Sr4ScNbO8 (C2/m)

Sr4ScNbO8 was derived from Sr4BiNbO8 (C2/m; itself made from Sr2TiO4 by substitution) by replacing Bi by Sc.

Quantum ESPRESSO relaxed the cell in PBE, with GBRV 1.5 ultrasoft PBE pseudopotentials, cutoffs of 45 Ry for the orbitals and 360 Ry for the density, and Gaussian smearing of 0.1 eV. A copy was also relaxed with the machine-learned potential SevenNet-l3i5.

Computing times, on virtual CPUs of a shared server
Method | k-points | One run
PBE (Quantum ESPRESSO) | 7×7×4 | 5.6 min on 8 CPUs
SevenNet-l3i5 | n/a | under 1 s on 1 CPU
One run is the wall time to compute the 14-atom cell from scratch, at fixed geometry with those k-points, plus any analysis of its bands, orbitals and charges, which differs between methods.

A machine-learned potential finds that this structure, once disturbed, distorts and gains at least 6 meV per atom.

{"space_group": "C2/m (No. 12)", "abc_angstrom": [13.405, 4.047, 8.118], "angles": [90, 107.73, 90], "sites": [["O", "4i", 0.1569, 0, 0.5714], ["O", "4i", 0.1686, 0, 0.0924], ["O", "4i", 0.0043, 0, 0.7438], ["O", "2b", 0, 0.5, 0], ["O", "2d", 0, 0.5, 0.5], ["Sr", "4i", 0.6486, 0, 0.308], ["Sr", "4i", 0.3558, 0, 0.1628], ["Nb", "2c", 0, 0, 0.5], ["Sc", "2a", 0, 0, 0]]}

Sc has 6 O at 2.02 to 2.15 Å; Nb has 6 O at 1.96 to 2.02 Å.

Method | Band gap (eV) | Formation energy (eV/atom) | Volume per atom (Å³) | Bulk modulus (GPa)
PBE | 2.40 | −3.001 | 14.98 | n/a
SevenNet-l3i5 | n/a | −2.965 | 15.19 | 115

In PBE the gap is direct; the valence edge is mainly O p; the conduction edge is mainly Nb d.

At 0 K, SevenNet-l3i5 finds it unstable, with imaginary vibration at the zone centre (down to 93i cm⁻¹).